Tetragonal Cu4BP from first principles

This crystal was modelled from Ni4BP (P4/mmm) by replacing Ni by Cu.

We optimised the atoms and lattice with plane-wave r2SCAN in our DFT code, keeping the symmetry. For comparison we relaxed it with PBEsol (our DFT code).

Computing times, on virtual CPUs of a shared AMD EPYC server
Method | k-points | One run
r2SCAN (our DFT code) | 10×10×7 | 38 s on 1 CPU
PBEsol (our DFT code) | 10×10×7 | 36 s on 1 CPU
mBEEF (VASP) | 10×10×7 | not given
SCAN (GPAW) | 10×10×7 | not given
HSE06 (our DFT code) | 8×8×6 | 40 s on 4 CPUs
HSEsol (our DFT code) | 8×8×6 | 33 s on 4 CPUs
One run is the wall time to compute the 6-atom cell from scratch, at fixed geometry with those k-points, plus any analysis of its bands, orbitals and charges, which differs between methods.

The formation energy's elemental references include orthorhombic P. The plasma energy is the unscreened one, from the bands' slopes on the Fermi surface, which was sampled on a fine grid of its own, and not on the k-mesh. It is not the plasmon's energy, which is shifted by transitions between bands. Among metals that have been measured, Drude fits to optical data mostly come within 10% of such values for simple and noble metals. They are up to about 40% lower for transition metals and their compounds, and lower still for strongly correlated ones. The mean over directions is a root mean square. The resistivity is only the part that phonons cause in a perfect, ordered crystal, by the Boltzmann equation with harmonic phonons and no thermal expansion. In tests, half of 74 compounds measured 1.1 to 2 times r2SCAN's value, or 1.2 to 2.1 times PBEsol's, in part from their defects. A quarter measured more, carbides often several times as much, and a few about a third less than was computed. The mean over directions is the inverse of the mean conductivity, and is near a polycrystal's value.

{"space_group": "P4/mmm (No. 123)", "abc_angstrom": [3.623, 3.623, 5.446], "angles": [90, 90, 90], "sites": [["B", "1a", 0, 0, 0], ["P", "1d", 0.5, 0.5, 0.5], ["Cu", "4i", 0, 0.5, 0.2238]]}

Property | r2SCAN | PBEsol
Formation energy (eV/atom) | 0.131 | 0.124
Volume per atom (Å³) | 11.91 | 11.72
Resistivity from phonons at 300 K (mean over directions), in μΩ cm | 8.42 | 7.96
Drude plasma energy (mean over directions), in eV | 7.69 | 7.67

It has no band gap in r2SCAN. It has none in HSE06 or HSEsol either.

At 0 K, r2SCAN finds no imaginary vibration in a supercell of 192 atoms. In r2SCAN it is unstable against its elements.